Relaxed structures: ZnAs2

One point defect at a time was put into ZnAs2: Zn vacancy; As vacancy; As interstitial. The perfect cell has 24 atoms. Its lattice was held, and the atoms relaxed.

ZnAs2 (I4122), relaxed in WC (SIESTA):
{"group": "I4_122", "cell": {"a": 7.62, "c": 4.409}, "sites": [["As", "8f", 0.0435, 0.25, 0.625], ["Zn", "4a", 0, 0, 0]]}

A neutral Zn vacancy in ZnAs2 (I4122), 24-atom cell, relaxed in r2SCAN (VASP):
{"group": "I222", "cell": {"a": 8.801, "b": 10.818, "c": 10.818}, "sites": [["As", "8k", 0.0622, 0.1011, 0.3483], ["As", "8k", 0.066, 0.4013, 0.1493], ["As", "8k", 0.1923, 0.4047, 0.3529], ["As", "8k", 0.1939, 0.1085, 0.1518], ["Zn", "2b", 0, 0.5, 0.5], ["Zn", "4f", 0.2485, 0, 0.5], ["Zn", "8k", 0.1214, 0.2499, 0.7597]]}

A neutral Zn vacancy in ZnAs2 (I4122), 24-atom cell, relaxed in PBEsol (VASP):
{"group": "I222", "cell": {"a": 8.737, "b": 10.705, "c": 10.705}, "sites": [["As", "8k", 0.0625, 0.3498, 0.8967], ["As", "8k", 0.0662, 0.1483, 0.601], ["As", "8k", 0.1884, 0.1451, 0.8915], ["As", "8k", 0.1935, 0.3556, 0.5988], ["Zn", "2b", 0, 0.5, 0.5], ["Zn", "4f", 0.2475, 0.5, 0], ["Zn", "8k", 0.1241, 0.2455, 0.2527]]}

A neutral Zn vacancy in ZnAs2 (I4122), 24-atom cell, relaxed in WC (SIESTA):
{"group": "I222", "cell": {"a": 8.818, "b": 10.777, "c": 10.777}, "sites": [["As", "8k", 0.0621, 0.3506, 0.8956], ["As", "8k", 0.0658, 0.1475, 0.602], ["As", "8k", 0.1855, 0.1431, 0.8923], ["As", "8k", 0.1935, 0.3562, 0.6001], ["Zn", "2b", 0, 0.5, 0.5], ["Zn", "4f", 0.2478, 0.5, 0], ["Zn", "8k", 0.1261, 0.2476, 0.2545]]}

A neutral As vacancy in ZnAs2 (I4122), 24-atom cell, relaxed in r2SCAN (VASP):
23
Lattice="0 0 8.801 0 -7.6495 -4.4005 7.6495 0 -4.4005" pbc="T T T"
As 5.762 -3.472 -4.876
As 2.048 -6.85 -3.147
As 5.719 -0.353 -2.758
Zn 3.61 -3.302 -2.045
As 0.41 -5.734 -1.698
As 7.259 -1.912 -1.65
Zn 3.846 -7.385 -1.345
Zn 3.61 -0.522 -1.255
As 1.891 -4.218 -0.498
As 5.719 -3.472 -0.543
Zn 0.007 -0.068 0.016
As 3.482 -5.737 0.55
As 4.184 -1.988 0.675
Zn 0.044 -3.82 1.187
As 1.891 -7.256 1.598
As 5.762 -0.353 1.576
Zn 3.846 -4.089 2.445
As 0.41 -5.74 2.798
As 7.234 -1.912 2.75
As 2.048 -4.624 4.247
Zn 0.044 -0.005 4.313
As 4.184 -1.837 4.826
Zn 0.007 -3.756 5.485

A neutral As vacancy in ZnAs2 (I4122), 24-atom cell, relaxed in PBEsol (VASP):
23
Lattice="0 0 8.7368 0 -7.5694 -4.3684 7.5694 0 -4.3684" pbc="T T T"
As 5.722 -3.449 -4.846
Zn 7.568 -0.072 -4.328
As 2.062 -6.796 -3.149
As 5.638 -0.298 -2.716
Zn 3.535 -3.26 -2.082
As 0.383 -5.678 -1.703
As 7.188 -1.892 -1.638
Zn 3.806 -7.314 -1.336
Zn 3.535 -0.525 -1.195
As 5.638 -3.487 -0.56
As 1.871 -4.153 -0.493
Zn 0.04 -7.568 -0.09
As 3.487 -5.677 0.546
As 4.124 -1.996 0.702
Zn 7.568 -3.713 1.052
Zn 0.04 -3.786 1.182
As 1.871 -7.201 1.585
As 5.722 -0.335 1.569
Zn 3.806 -4.04 2.428
As 7.218 -1.892 2.73
As 0.383 -5.676 2.795
As 2.062 -4.558 4.241
As 4.124 -1.788 4.759

A neutral As vacancy in ZnAs2 (I4122), 24-atom cell, relaxed in WC (SIESTA):
23
Lattice="0 0 8.8178 0 -7.6203 -4.4089 7.6203 0 -4.4089" pbc="T T T"
As 5.767 -3.481 -4.893
Zn 7.618 -0.084 -4.347
As 2.094 -6.855 -3.177
As 5.667 -0.282 -2.723
Zn 3.54 -3.302 -2.138
As 0.371 -5.714 -1.73
As 7.25 -1.905 -1.653
Zn 3.837 -7.362 -1.339
Zn 3.54 -0.508 -1.169
As 5.667 -3.528 -0.584
As 1.878 -4.172 -0.496
Zn 0.037 -7.61 -0.095
As 3.518 -5.715 0.551
As 4.148 -2.018 0.716
Zn 7.618 -3.726 1.04
Zn 0.037 -3.82 1.197
As 1.878 -7.258 1.599
As 5.767 -0.329 1.587
Zn 3.837 -4.068 2.442
As 0.371 -5.717 2.832
As 7.293 -1.905 2.756
As 2.094 -4.576 4.279
As 4.148 -1.792 4.795

A neutral As interstitial in ZnAs2 (I4122), 24-atom cell, relaxed in r2SCAN (VASP):
25
Lattice="0 0 8.801 0 -7.6495 -4.4005 7.6495 0 -4.4005" pbc="T T T"
Zn 3.585 -7.636 -5.361
As 5.642 -3.375 -4.917
Zn 7.615 -7.623 -4.39
As 3.367 -5.651 -3.862
Zn 7.628 -3.593 -3.418
As 2.035 -7.234 -2.569
As 5.467 -0.333 -2.51
Zn 3.736 -3.739 -2.263
As 7.194 -1.797 -1.67
As 0.401 -5.731 -1.552
Zn 4.155 -7.345 -0.996
As 1.895 -4.111 -0.557
As 5.622 -3.351 -0.647
As 6.479 -6.487 0.011
Zn 0.555 -0.563 0.011
As 4.103 -1.903 0.579
As 3.342 -5.63 0.669
Zn 7.336 -4.164 1.018
As 5.722 -0.409 1.574
As 1.789 -7.202 1.692
Zn 3.73 -3.745 2.285
As 0.324 -5.475 2.532
As 7.226 -2.044 2.591
As 1.802 -4.095 3.888
As 4.087 -1.811 4.935

A neutral As interstitial in ZnAs2 (I4122), 24-atom cell, relaxed in PBEsol (VASP):
25
Lattice="0 0 8.7368 0 -7.5694 -4.3684 7.5694 0 -4.3684" pbc="T T T"
As 5.587 -3.373 -4.877
Zn 7.518 -7.526 -4.358
As 3.365 -5.596 -3.838
As 1.999 -7.172 -2.537
As 5.415 -0.313 -2.473
Zn 3.701 -3.703 -2.257
As 7.17 -1.782 -1.652
As 0.352 -5.647 -1.54
Zn 4.068 -7.288 -0.992
Zn 3.514 -0.018 -0.944
As 5.576 -3.353 -0.655
As 1.895 -4.038 -0.552
As 6.4 -6.408 0.011
Zn 0.571 -0.579 0.011
As 4.03 -1.903 0.574
As 3.345 -5.584 0.677
Zn 7.28 -4.076 1.013
Zn 0.01 -3.522 0.965
As 5.639 -0.36 1.561
As 1.774 -7.178 1.674
Zn 3.695 -3.709 2.279
As 0.305 -5.424 2.495
As 7.164 -2.007 2.559
As 1.783 -4.024 3.862
As 4.016 -1.791 4.896

A neutral As interstitial in ZnAs2 (I4122), 24-atom cell, relaxed in WC (SIESTA):
25
Lattice="0 0 8.8178 0 -7.6203 -4.4089 7.6203 0 -4.4089" pbc="T T T"
As 5.627 -3.405 -4.914
Zn 7.578 -7.586 -4.398
As 3.397 -5.635 -3.882
As 2.016 -7.22 -2.545
As 5.454 -0.307 -2.488
Zn 3.723 -3.715 -2.303
As 7.229 -1.798 -1.665
As 0.346 -5.675 -1.539
Zn 4.107 -7.314 -1.004
Zn 3.517 -0.041 -0.948
As 5.605 -3.388 -0.672
As 1.92 -4.046 -0.565
As 6.452 -6.46 0.011
Zn 0.602 -0.611 0.011
As 4.038 -1.929 0.587
As 3.38 -5.613 0.694
Zn 7.306 -4.115 1.026
Zn 0.033 -3.526 0.97
As 5.667 -0.354 1.561
As 1.79 -7.238 1.687
Zn 3.707 -3.731 2.325
As 0.299 -5.463 2.51
As 7.212 -2.024 2.567
As 1.781 -4.04 3.909
As 4.032 -1.79 4.931
